Relaxed structures: YSc2N3

A uniaxial stress strained YSc2N3 along [0001]. Positive strain is tensile. Indices refer to the conventional cell of the ordered crystal (P-3m1). On the cubic axes of the simpler crystal in which Sc and Y aren't told apart, [0001] is of the type <111>. The atoms and the rest of the lattice relaxed, so that the only stress is the imposed one.

YSc2N3 (P-3m1), -2% uniaxial strain along [0001], relaxed in PBE (VASP):
{"group": "P-3m1", "cell": {"a": 3.304, "c": 7.89}, "sites": [["N", "1b", 0, 0, 0.5], ["N", "2d", "1/3", "2/3", 0.18], ["Sc", "2d", "1/3", "2/3", 0.6596], ["Y", "1a", 0, 0, 0]]}

YSc2N3 (P-3m1), -1% uniaxial strain along [0001], relaxed in PBE (VASP):
{"group": "P-3m1", "cell": {"a": 3.297, "c": 7.971}, "sites": [["N", "1b", 0, 0, 0.5], ["N", "2d", "1/3", "2/3", 0.1799], ["Sc", "2d", "1/3", "2/3", 0.6597], ["Y", "1a", 0, 0, 0]]}

YSc2N3 (P-3m1), +1% uniaxial strain along [0001], relaxed in PBE (VASP):
{"group": "P-3m1", "cell": {"a": 3.285, "c": 8.132}, "sites": [["N", "1b", 0, 0, 0.5], ["N", "2d", "1/3", "2/3", 0.1796], ["Sc", "2d", "1/3", "2/3", 0.6599], ["Y", "1a", 0, 0, 0]]}

YSc2N3 (P-3m1), +2% uniaxial strain along [0001], relaxed in PBE (VASP):
{"group": "P-3m1", "cell": {"a": 3.279, "c": 8.213}, "sites": [["N", "1b", 0, 0, 0.5], ["N", "2d", "1/3", "2/3", 0.1795], ["Sc", "2d", "1/3", "2/3", 0.66], ["Y", "1a", 0, 0, 0]]}

YSc2N3 (P-3m1), +2% uniaxial strain along [0001], other dimensions held, relaxed in PBE (VASP):
{"group": "P-3m1", "cell": {"a": 3.291, "c": 8.213}, "sites": [["N", "1b", 0, 0, 0.5], ["N", "2d", "1/3", "2/3", 0.1794], ["Sc", "2d", "1/3", "2/3", 0.66], ["Y", "1a", 0, 0, 0]]}
